Relaxed structures: WMoSe2Te2

One point defect at a time was put into strained WMoSe2Te2: Se vacancy (next to 3 W); Mo-on-W antisite; W interstitial. The perfect cell has 24 atoms. Its lattice was held, and the atoms relaxed.

WMoSe2Te2 (P3m1), under +2.25% of biaxial strain in the (0001) plane, relaxed in rev-vdW-DF2 (VASP):
{"group": "P3m1", "cell": {"a": 3.463, "c": 13.447}, "sites": [["Mo", "1b", "1/3", "2/3", 0.2435], ["Se", "1a", 0, 0, 0.1241], ["Se", "1b", "1/3", "2/3", 0.6239], ["Te", "1a", 0, 0, 0.3817], ["Te", "1b", "1/3", "2/3", 0.8827], ["W", "1a", 0, 0, 0.744]]}

A neutral Se vacancy (next to 3 W) in WMoSe2Te2 (P3m1), under +2.25% of biaxial strain in the (0001) plane, 24-atom cell, relaxed in rev-vdW-DF2 (VASP):
{"group": "P3m1", "cell": {"a": 6.926, "c": 13.447}, "sites": [["Mo", "1a", 0, 0, 0.2436], ["Mo", "3d", 0.5001, 0.0002, 0.2445], ["Se", "1c", "2/3", "1/3", 0.1249], ["Se", "3d", 0.0001, 0.5, 0.6249], ["Se", "3d", 0.167, 0.3341, 0.1248], ["Te", "1a", 0, 0, 0.8892], ["Te", "1c", "2/3", "1/3", 0.3828], ["Te", "3d", 0.0056, 0.5028, 0.8784], ["Te", "3d", 0.1662, 0.3323, 0.3824], ["W", "1c", "2/3", "1/3", 0.7423], ["W", "3d", 0.1559, 0.3118, 0.7435]]}

A neutral Mo-on-W antisite in WMoSe2Te2 (P3m1), under +2.25% of biaxial strain in the (0001) plane, 24-atom cell, relaxed in rev-vdW-DF2 (VASP):
{"group": "P3m1", "cell": {"a": 6.926, "c": 13.447}, "sites": [["Mo", "1a", 0, 0, 0.7445], ["Mo", "1b", "1/3", "2/3", 0.2435], ["Mo", "3d", 0.3334, 0.1667, 0.2435], ["Se", "1a", 0, 0, 0.1241], ["Se", "1b", "1/3", "2/3", 0.6242], ["Se", "3d", 0.3335, 0.1667, 0.6241], ["Se", "3d", 0.5, 0, 0.1241], ["Te", "1a", 0, 0, 0.3817], ["Te", "1b", "1/3", "2/3", 0.8822], ["Te", "3d", 0.3328, 0.1664, 0.8827], ["Te", "3d", 0.5, 0.0001, 0.3817], ["W", "3d", 0.5006, 0.0013, 0.7438]]}

A neutral W interstitial in WMoSe2Te2 (P3m1), under +2.25% of biaxial strain in the (0001) plane, 24-atom cell, spin-polarized, relaxed in rev-vdW-DF2 (VASP):
{"group": "P3m1", "cell": {"a": 6.926, "c": 13.447}, "sites": [["Mo", "1c", "2/3", "1/3", 0.2424], ["Mo", "3d", 0.2037, 0.4075, 0.2426], ["Se", "1b", "1/3", "2/3", 0.0971], ["Se", "1c", "2/3", "1/3", 0.623], ["Se", "3d", 0.166, 0.3319, 0.6244], ["Se", "3d", 0.3327, 0.1664, 0.1245], ["Te", "1b", "1/3", "2/3", 0.4068], ["Te", "1c", "2/3", "1/3", 0.8835], ["Te", "3d", 0.1659, 0.3318, 0.8818], ["Te", "3d", 0.3392, 0.1696, 0.3824], ["W", "1a", 0, 0, 0.2479], ["W", "1b", "1/3", "2/3", 0.7439], ["W", "3d", 0.3355, 0.1677, 0.7438]]}
